Relaxed structures: RbPt2Se3

In RbPt2Se3, a fraction x of the Se atoms was replaced by S. Every composition used one cell of 12 atoms with 6 of these sites, and the atoms and the lattice relaxed.

RbPt2Se3 (R-3m), relaxed in HSE06 (VASP):
{"group": "R-3m", "cell": {"a": 7.417, "c": 20.794}, "sites": [["Pt", "3a", 0, 0, 0], ["Pt", "9e", 0, 0.5, 0], ["Rb", "6c", 0, 0, 0.199], ["Se", "18h", 0.0071, 0.5035, 0.2742]]}

RbPt2Se3 (R-3m), relaxed in PBEsol (GPAW):
{"group": "R-3m", "cell": {"a": 7.426, "c": 20.019}, "sites": [["Pt", "3a", 0, 0, 0], ["Pt", "9e", 0, 0.5, 0], ["Rb", "6c", 0, 0, 0.1995], ["Se", "18h", 0.0085, 0.5042, 0.2722]]}

RbPt2Se2S (C2/m), relaxed in PBEsol (GPAW):
{"group": "C2/m", "cell": {"a": 12.47, "b": 7.404, "c": 7.611, "beta": 119.28}, "sites": [["Pt", "2a", 0, 0, 0], ["Pt", "2b", 0, 0.5, 0], ["Pt", "4e", 0.25, 0.25, 0], ["Rb", "4i", 0.205, 0, 0.59], ["S", "4i", 0.2191, 0, 0.1553], ["Se", "8j", 0.0251, 0.2569, 0.8064]]}

RbPt2Se2S (C2/m), relaxed in r2SCAN (VASP):
{"group": "C2/m", "cell": {"a": 12.498, "b": 7.41, "c": 7.755, "beta": 119.14}, "sites": [["Pt", "2a", 0, 0, 0], ["Pt", "2b", 0, 0.5, 0], ["Pt", "4e", 0.25, 0.25, 0], ["Rb", "4i", 0.2056, 0, 0.5919], ["S", "4i", 0.2197, 0, 0.1561], ["Se", "8j", 0.0248, 0.2567, 0.8076]]}

Rb2Pt4Se3S3 (P1), relaxed in PBEsol (GPAW):
12
Lattice="3.8352 2.1392 6.7488 -3.4026 2.0591 6.5362 0.147 -4.1831 6.6378" pbc="T T T"
Rb 0.174 -0.079 3.927
S -1.576 1.022 7.641
Se 0.168 -2.019 7.863
Se 1.958 1.051 7.991
Se -1.363 -1.012 11.902
S 0.422 2.074 12.124
S 2.145 -0.978 12.258
Pt -1.361 1.06 13.213
Pt 0.364 -2.082 13.264
Pt 2.165 1.099 13.328
Rb 0.381 -0.046 16.048
Pt 0.581 0.014 19.901

Rb2Pt4Se3S3 (P1), relaxed in r2SCAN (VASP):
12
Lattice="3.8197 2.1408 6.865 -3.4314 2.0644 6.6717 0.128 -4.1901 6.7637" pbc="T T T"
Rb 0.162 -0.075 4.014
S -1.601 1.025 7.795
Se 0.15 -2.026 8.009
Se 1.944 1.053 8.129
Se -1.411 -1.014 12.142
S 0.377 2.077 12.355
S 2.107 -0.982 12.481
Pt 0.323 -2.085 13.516
Pt -1.41 1.063 13.471
Pt 2.129 1.1 13.575
Rb 0.327 -0.044 16.337
Pt 0.518 0.014 20.279

Rb2Pt4SeS5 (Cm), relaxed in PBEsol (GPAW):
{"group": "Cm", "cell": {"a": 12.44, "b": 7.096, "c": 7.939, "beta": 123.47}, "sites": [["Pt", "2a", 0.0006, 0, 0.0031], ["Pt", "2a", 0.0008, 0.5, 0.0037], ["Pt", "4b", 0.2484, 0.2439, 0.0012], ["Rb", "2a", 0.1975, 0, 0.5785], ["Rb", "2a", 0.3153, 0.5, 0.4145], ["S", "2a", 0.2325, 0, 0.1827], ["S", "4b", 0.0259, 0.2553, 0.8327], ["S", "4b", 0.4725, 0.2437, 0.1719], ["Se", "2a", 0.2599, 0.5, 0.8059]]}

Rb2Pt4SeS5 (Cm), relaxed in r2SCAN (VASP):
{"group": "Cm", "cell": {"a": 12.461, "b": 7.111, "c": 8.028, "beta": 122.96}, "sites": [["Pt", "2a", 0.4993, 0, 0.9965], ["Pt", "2a", 0.4994, 0.5, 0.997], ["Pt", "4b", 0.2516, 0.2558, 0.9988], ["Rb", "2a", 0.1858, 0, 0.5876], ["Rb", "2a", 0.3021, 0.5, 0.4192], ["S", "2a", 0.2678, 0.5, 0.8177], ["S", "4b", 0.0276, 0.2562, 0.8279], ["S", "4b", 0.4739, 0.245, 0.1676], ["Se", "2a", 0.2393, 0, 0.1933]]}

RbPt2S3 (R-3m), relaxed in HSE06 (VASP):
{"group": "R-3m", "cell": {"a": 7.082, "c": 20.43}, "sites": [["Pt", "3a", 0, 0, 0], ["Pt", "9e", 0, 0.5, 0], ["Rb", "6c", 0, 0, 0.1932], ["S", "18h", 0.0066, 0.5033, 0.2767]]}
